Relaxed structures: Cr2GaC

In Cr2GaC, one Ga atom in 8 was replaced by Zr or Ta. All runs used one cell of 32 atoms, in which the atoms and the lattice relaxed.

Cr2GaC (P63/mmc), relaxed in vdW-DF3-opt1 (Quantum ESPRESSO):
{"group": "P6_3/mmc", "cell": {"a": 2.846, "c": 12.356}, "sites": [["C", "2a", 0, 0, 0], ["Cr", "4f", "1/3", "2/3", 0.5855], ["Ga", "2c", "1/3", "2/3", 0.25]]}

Zr substituting for Ga in Cr2GaC (P63/mmc), 1 in 8, relaxed in PBEsol (our DFT code):
{"group": "P-6m2", "cell": {"a": 5.667, "c": 12.575}, "sites": [["C", "2h", "1/3", "2/3", 0.258], ["C", "6n", 0.3352, 0.1676, 0.2523], ["Cr", "2g", 0, 0, 0.3369], ["Cr", "2i", "2/3", "1/3", 0.1651], ["Cr", "6n", 0.1693, 0.3386, 0.1727], ["Cr", "6n", 0.502, 0.004, 0.3379], ["Ga", "1f", "2/3", "1/3", 0.5], ["Ga", "3j", 0.0106, 0.5053, 0], ["Ga", "3k", 0.166, 0.3319, 0.5], ["Zr", "1a", 0, 0, 0]]}

Zr substituting for Ga in Cr2GaC (P63/mmc), 1 in 8, relaxed in vdW-DF3-opt1 (Quantum ESPRESSO):
{"group": "P-6m2", "cell": {"a": 5.69, "c": 12.57}, "sites": [["C", "2h", "1/3", "2/3", 0.2584], ["C", "6n", 0.3353, 0.1676, 0.2524], ["Cr", "2g", 0, 0, 0.3375], ["Cr", "2i", "2/3", "1/3", 0.1645], ["Cr", "6n", 0.1694, 0.3389, 0.1726], ["Cr", "6n", 0.5022, 0.0044, 0.3386], ["Ga", "1f", "2/3", "1/3", 0.5], ["Ga", "3j", 0.0109, 0.5054, 0], ["Ga", "3k", 0.1659, 0.3318, 0.5], ["Zr", "1a", 0, 0, 0]]}

Zr substituting for Ga in Cr2GaC (P63/mmc), 1 in 8, relaxed in r2SCAN (our DFT code):
{"group": "P-6m2", "cell": {"a": 5.7, "c": 12.619}, "sites": [["C", "2h", "1/3", "2/3", 0.2587], ["C", "6n", 0.335, 0.1675, 0.2526], ["Cr", "2g", 0, 0, 0.3373], ["Cr", "2i", "2/3", "1/3", 0.165], ["Cr", "6n", 0.1694, 0.3387, 0.1733], ["Cr", "6n", 0.5022, 0.0045, 0.3382], ["Ga", "1f", "2/3", "1/3", 0.5], ["Ga", "3j", 0.0119, 0.5059, 0], ["Ga", "3k", 0.1659, 0.3318, 0.5], ["Zr", "1a", 0, 0, 0]]}

Ta substituting for Ga in Cr2GaC (P63/mmc), 1 in 8, spin-polarized, relaxed in PBEsol (our DFT code):
{"group": "P-6m2", "cell": {"a": 5.647, "c": 12.544}, "sites": [["C", "2h", "1/3", "2/3", 0.254], ["C", "6n", 0.3351, 0.1675, 0.2519], ["Cr", "2g", 0, 0, 0.3367], ["Cr", "2i", "2/3", "1/3", 0.1653], ["Cr", "6n", 0.1665, 0.3329, 0.1692], ["Cr", "6n", 0.5004, 0.0007, 0.3366], ["Ga", "1f", "2/3", "1/3", 0.5], ["Ga", "3j", 0.0063, 0.5031, 0], ["Ga", "3k", 0.1665, 0.3331, 0.5], ["Ta", "1a", 0, 0, 0]]}

Ta substituting for Ga in Cr2GaC (P63/mmc), 1 in 8, spin-polarized, relaxed in r2SCAN (our DFT code) (doubtful):
{"group": "P-6m2", "cell": {"a": 5.802, "c": 12.732}, "sites": [["C", "2h", "1/3", "2/3", 0.2534], ["C", "6n", 0.336, 0.168, 0.2524], ["Cr", "2g", 0, 0, 0.3349], ["Cr", "2i", "2/3", "1/3", 0.1574], ["Cr", "6n", 0.1666, 0.3331, 0.1687], ["Cr", "6n", 0.5012, 0.0024, 0.3357], ["Ga", "1f", "2/3", "1/3", 0.5], ["Ga", "3j", 0.012, 0.506, 0], ["Ga", "3k", 0.1665, 0.333, 0.5], ["Ta", "1a", 0, 0, 0]]}
